Relaxed structures: Cs2AgInBr6

One point defect at a time was put into Cs2AgInBr6: Cs vacancy; H interstitial. The perfect cell has 30 atoms. Its lattice was held, and the atoms relaxed.

Cs2AgInBr6 (I4/mmm), relaxed in PBE (GPAW):
{"group": "I4/mmm", "cell": {"a": 7.928, "c": 11.211}, "sites": [["Ag", "2b", 0, 0, 0.5], ["Br", "4e", 0, 0, 0.2442], ["Br", "8h", 0.2438, 0.2438, 0], ["Cs", "4d", 0, 0.5, 0.25], ["In", "2a", 0, 0, 0]]}

A neutral Cs vacancy in Cs2AgInBr6 (I4/mmm), 30-atom cell, relaxed in PBE (GPAW):
{"group": "I-4m2", "cell": {"a": 7.928, "c": 33.634}, "sites": [["Ag", "2b", 0, 0, 0.5], ["Ag", "4e", 0, 0, 0.1698], ["Br", "4e", 0, 0, 0.0788], ["Br", "4e", 0, 0, 0.2546], ["Br", "4e", 0, 0, 0.4138], ["Br", "8g", 0.2486, 0.2486, 0], ["Br", "16j", 0.2444, 0.2536, 0.3364], ["Cs", "2c", 0, 0.5, 0.25], ["Cs", "4f", 0, 0.5, 0.0839], ["Cs", "4f", 0, 0.5, 0.5866], ["In", "2a", 0, 0, 0], ["In", "4e", 0, 0, 0.3327]]}

A neutral H interstitial in Cs2AgInBr6 (I4/mmm), 30-atom cell, relaxed in PBE (GPAW):
31
Lattice="0 -5.6057 -5.6057 0 -5.6057 5.6057 -16.8171 0 5.6057" pbc="T T T"
Br -5.512 -5.586 -2.771
Br -8.288 -5.489 -0.059
In -0.123 -11.027 0.017
Br -5.584 -8.335 -0.005
In -5.508 -5.566 -0.006
Br -2.774 -5.559 0.015
Br -13.786 -5.31 0.035
Br -5.503 -2.805 -0.019
Ag -10.943 -5.961 0.174
Cs -14.175 -8.319 2.745
Cs -8.158 -8.467 2.766
Cs -2.782 -8.324 2.81
Br -5.565 -5.583 2.754
Br -16.746 -5.446 2.769
Cs -8.085 -2.808 2.79
Cs -2.77 -2.717 2.794
Br -11.148 -6.259 2.942
Cs -14.245 -2.584 2.869
Br -11.138 -2.896 4.88
Br -13.922 -5.587 5.546
Br -16.759 -8.289 5.598
Br -8.514 -5.828 5.633
Ag -5.66 -5.571 5.598
In -11.218 -5.486 5.589
Br -2.811 -5.507 5.594
Ag -16.784 -5.437 5.613
Br -16.684 -2.591 5.627
H -12.624 -9.538 5.828
Br -11.329 -8.553 6.058
Br -11.217 -5.232 8.262
Br -16.744 -5.456 8.459
